Relaxed structures: Sc2O3

One point defect at a time was put into Sc2O3: O vacancy (site 1 of 5); Sc vacancy (site 3 of 3). The perfect cell has 45 atoms. Its lattice was held, and the atoms relaxed.

A neutral O vacancy (site 1 of 5) in Sc2O3 (C2/m), 45-atom cell, relaxed in PBE:
44
Lattice="-1.4889 0 7.901 6.6826 -4.8142 -0.0084 6.6826 4.8142 -0.0084" pbc="T T T"
O 6.752 -3.205 0.003
O 6.752 -0.004 0.003
O 10.935 -0.032 0.246
O 4.334 -1.605 0.271
O 4.253 1.637 0.255
Sc 2.394 -1.605 1.101
Sc 9.028 0.011 1.065
Sc 2.345 1.593 1.073
Sc 6.034 -1.605 1.43
Sc 12.672 -0.001 1.421
Sc 5.99 1.606 1.43
O 7.971 -1.605 2.196
O 1.239 -0.029 2.223
O 7.922 1.633 2.215
O 5.727 -3.209 2.672
O 5.727 0 2.672
O 5.69 3.209 2.659
O 3.326 -1.605 3.003
O 9.987 0.008 3.005
O 3.304 1.597 3.013
Sc 7.784 -3.214 3.841
Sc 7.784 0.004 3.841
Sc 7.76 3.209 3.83
Sc 4.11 3.209 4.027
Sc 4.118 -3.207 4.051
Sc 4.118 -0.002 4.051
O 1.858 -0.011 4.919
O 8.54 1.616 4.911
O 8.506 -1.605 4.958
O 6.155 -3.21 5.191
O 6.155 0.001 5.191
O 6.127 3.209 5.177
O 3.952 -1.605 5.708
O 10.62 0.029 5.678
O 3.937 1.575 5.687
Sc 5.935 -1.605 6.423
Sc -0.792 0.001 6.438
Sc 5.89 1.604 6.43
Sc 9.567 -1.605 6.799
Sc 2.81 -0.002 6.806
Sc 9.492 1.607 6.797
O 0.88 -0.026 7.631
O 7.563 1.631 7.622
O 5.142 3.209 7.865

A neutral Sc vacancy (site 3 of 3) in Sc2O3 (C2/m), 45-atom cell, spin-polarized, relaxed in PBE:
44
Lattice="-1.4889 0 7.901 6.6826 -4.8142 -0.0084 6.6826 4.8142 -0.0084" pbc="T T T"
O 6.86 3.209 0.13
O 4.301 -1.605 0.186
O 11.003 0.087 0.347
O 4.32 1.517 0.355
Sc 2.303 -1.605 1.009
Sc 9.126 0.021 1.082
Sc 2.444 1.584 1.09
Sc 5.925 -1.605 1.42
Sc 12.649 -0.043 1.455
Sc 5.966 1.648 1.464
O 7.945 -1.605 2.148
O 1.256 0.012 2.222
O 7.938 1.593 2.214
O 5.748 -3.203 2.711
O 5.748 -0.007 2.711
O 5.715 3.209 2.759
O 3.332 -1.605 2.896
O 10.019 -0.008 2.987
O 3.337 1.613 2.996
Sc 7.722 -3.275 3.793
Sc 7.722 0.066 3.793
Sc 7.717 3.209 3.845
Sc 4.103 -3.194 4.03
Sc 4.103 -0.016 4.03
Sc 4.036 3.209 4.254
O 8.572 -1.605 4.597
O 1.853 -0.033 4.879
O 8.535 1.637 4.871
O 6.264 -3.198 5.256
O 6.264 -0.011 5.256
O 6.107 3.209 5.262
O 3.979 -1.605 5.6
O 10.681 0.169 5.568
O 3.998 1.435 5.576
Sc 5.872 -1.605 6.44
Sc -0.851 0.005 6.494
Sc 5.831 1.599 6.486
Sc 2.82 0.085 6.8
Sc 9.503 1.52 6.791
O 0.872 0.03 7.606
O 7.554 1.575 7.597
O 7.478 -1.605 7.755
O 5.145 -3.202 7.888
O 5.145 -0.008 7.888
